Hexagonal Zn4ScAlO7 from first principles

Zn4ScAlO7 was built from Zn4InAlO7 (P63/mmc; itself made from Zn4InGaO7 by substitution) by replacing In by Sc.

How was it computed?
We optimised the atoms and lattice with plane-wave r2SCAN in VASP, keeping the symmetry. We then ran the hybrid HSE03 (VASP) on the result. For comparison we relaxed it with PBEsol (VASP).

Computing times, on virtual CPUs of a shared Intel Xeon server
Method | k-points | One run
r2SCAN (VASP) | 7×7×1 | not given
r2SCAN (GPAW) | 7×7×1 | 16 min on 8 CPUs
PBEsol (VASP) | 7×7×1 | not given
mBJ (VASP) | 7×7×1 | not given
HSE03 (VASP) | 4×4×1 | not given
One run is the wall time to compute the 26-atom cell from scratch, at fixed geometry with those k-points, plus any analysis of its bands, orbitals and charges, which differs between methods.

Where are the atoms?
The crystal is hexagonal, P63/mmc (No. 194), with a = 3.224 Å, c = 32.731 Å. Its sites are O 4f (2/3, 1/3, 0.0317), 4e (0, 0, 0.1117), 4f (2/3, 1/3, 0.1924), 2b (0, 0, 1/4); Al 2d (2/3, 1/3, 1/4); Zn 4f (2/3, 1/3, 0.0916), 4e (0, 0, 0.1720); Sc 2a (0, 0, 0). Sc has 6 O at 2.13 Å; Al has 5 O at 1.86 to 1.89 Å; Zn has 4 O at 1.96 to 1.98 Å.

What does the calculation predict?
Property | r2SCAN | HSE03 | PBEsol
Band gap (eV) | 2.40 | 3.40 | 1.81
Formation energy (eV/atom) | −2.405 | n/a | −2.208
Volume per atom (Å³) | 11.33 | n/a | 11.29
Harmonic-mean electron mass (m_e) | 0.317 | n/a | 0.281
Harmonic-mean hole mass (m_e) | n/a | n/a | 1.18

In r2SCAN the gap is direct; the valence edge is mainly O p and Zn d; the conduction edge is mainly Zn s and O s. mBJ in the program VASP disagrees on the harmonic-mean electron mass, giving 0.427 m_e.

What is known of its stability?
At 0 K, the machine-learned potential MACE-MPA-0 finds no imaginary vibration at the zone centre.